Relaxed structures: Ba5SnS6

In Ba5SnS6, a fraction x of the Ba atoms was replaced by Pb. Every composition used one cell of 12 atoms with 5 of these sites, and the atoms and the lattice relaxed.

Ba5SnS6 (C2/m), relaxed in WC (SIESTA):
{"group": "C2/m", "cell": {"a": 7.678, "b": 13.295, "c": 7.672, "beta": 109.48}, "sites": [["Ba", "2a", 0, 0, 0], ["Ba", "4g", 0, 0.3342, 0], ["Ba", "4h", 0, 0.1668, 0.5], ["S", "4i", 0.2423, 0.5, 0.2553], ["S", "8j", 0.2435, 0.3381, 0.7448], ["Sn", "2d", 0, 0.5, 0.5]]}

Ba3Pb2SnS6 (C2), relaxed in PBEsol (our DFT code):
{"group": "C2", "cell": {"a": 7.497, "b": 12.968, "c": 7.462, "beta": 109.28}, "sites": [["Ba", "2a", 0, 0.3337, 0], ["Ba", "2a", 0, 0.9985, 0], ["Ba", "2b", 0, 0.1678, 0.5], ["Pb", "2a", 0, 0.6715, 0], ["Pb", "2b", 0, 0.8375, 0.5], ["S", "4c", 0.2274, 0.6626, 0.7372], ["S", "4c", 0.2365, 0.8289, 0.2438], ["S", "4c", 0.245, 0.4981, 0.2604], ["Sn", "2b", 0, 0.5118, 0.5]]}

Ba3Pb2SnS6 (C2), relaxed in WC (SIESTA):
{"group": "C2", "cell": {"a": 7.511, "b": 12.999, "c": 7.498, "beta": 109.41}, "sites": [["Ba", "2a", 0, 0.3332, 0], ["Ba", "2a", 0, 0.9994, 0], ["Ba", "2b", 0, 0.167, 0.5], ["Pb", "2a", 0, 0.6679, 0], ["Pb", "2b", 0, 0.8336, 0.5], ["S", "4c", 0.2289, 0.6642, 0.7392], ["S", "4c", 0.2406, 0.5003, 0.255], ["S", "4c", 0.2434, 0.8333, 0.2519], ["Sn", "2b", 0, 0.5033, 0.5]]}

Ba2Pb3SnS6 (C2), unstable to distortion according to a learned potential, relaxed in PBEsol (our DFT code):
{"group": "C2", "cell": {"a": 7.437, "b": 12.71, "c": 7.377, "beta": 109.04}, "sites": [["Ba", "2a", 0, 0.3316, 0], ["Ba", "2b", 0, 0.1687, 0.5], ["Pb", "2a", 0, 0.6675, 0], ["Pb", "2a", 0, 0.994, 0], ["Pb", "2b", 0, 0.8367, 0.5], ["S", "4c", 0.2281, 0.6604, 0.7382], ["S", "4c", 0.2317, 0.836, 0.2409], ["S", "4c", 0.2477, 0.4994, 0.2545], ["Sn", "2b", 0, 0.51, 0.5]]}

Ba2Pb3SnS6 (C2), unstable to distortion according to a learned potential, relaxed in r2SCAN (our DFT code):
{"group": "C2", "cell": {"a": 7.576, "b": 12.898, "c": 7.482, "beta": 108.7}, "sites": [["Ba", "2a", 0, 0.333, 0], ["Ba", "2b", 0, 0.1703, 0.5], ["Pb", "2a", 0, 0.6686, 0], ["Pb", "2a", 0, 0.9887, 0], ["Pb", "2b", 0, 0.8414, 0.5], ["S", "4c", 0.2228, 0.8309, 0.2308], ["S", "4c", 0.2246, 0.66, 0.7343], ["S", "4c", 0.2467, 0.9979, 0.7419], ["Sn", "2b", 0, 0.5205, 0.5]]}

Ba2Pb3SnS6 (C2), unstable to distortion according to a learned potential, relaxed in WC (SIESTA):
{"group": "C2", "cell": {"a": 7.445, "b": 12.797, "c": 7.418, "beta": 109.24}, "sites": [["Ba", "2a", 0, 0.3319, 0], ["Ba", "2b", 0, 0.1677, 0.5], ["Pb", "2a", 0, 0.667, 0], ["Pb", "2a", 0, 0.9969, 0], ["Pb", "2b", 0, 0.8351, 0.5], ["S", "4c", 0.2305, 0.6605, 0.741], ["S", "4c", 0.2358, 0.8379, 0.2457], ["S", "4c", 0.2465, 0.4999, 0.253], ["Sn", "2b", 0, 0.5049, 0.5]]}

BaPb4SnS6 (C2/m), relaxed in PBEsol (our DFT code):
{"group": "C2/m", "cell": {"a": 7.321, "b": 12.585, "c": 7.283, "beta": 109.26}, "sites": [["Ba", "2a", 0, 0, 0], ["Pb", "4g", 0, 0.3344, 0], ["Pb", "4h", 0, 0.1675, 0.5], ["S", "4i", 0.2356, 0.5, 0.2517], ["S", "8j", 0.2394, 0.3312, 0.7409], ["Sn", "2d", 0, 0.5, 0.5]]}

BaPb4SnS6 (C2/m), relaxed in r2SCAN (our DFT code):
{"group": "C2/m", "cell": {"a": 7.428, "b": 12.742, "c": 7.37, "beta": 109.16}, "sites": [["Ba", "2a", 0, 0, 0], ["Pb", "4g", 0, 0.3366, 0], ["Pb", "4h", 0, 0.1704, 0.5], ["S", "4i", 0.2325, 0.5, 0.2484], ["S", "8j", 0.238, 0.3311, 0.7393], ["Sn", "2d", 0, 0.5, 0.5]]}

BaPb4SnS6 (C2/m), relaxed in WC (SIESTA):
{"group": "C2/m", "cell": {"a": 7.351, "b": 12.669, "c": 7.325, "beta": 109.35}, "sites": [["Ba", "2a", 0, 0, 0], ["Pb", "4g", 0, 0.3335, 0], ["Pb", "4h", 0, 0.1666, 0.5], ["S", "4i", 0.2369, 0.5, 0.2528], ["S", "8j", 0.2401, 0.3311, 0.7416], ["Sn", "2d", 0, 0.5, 0.5]]}
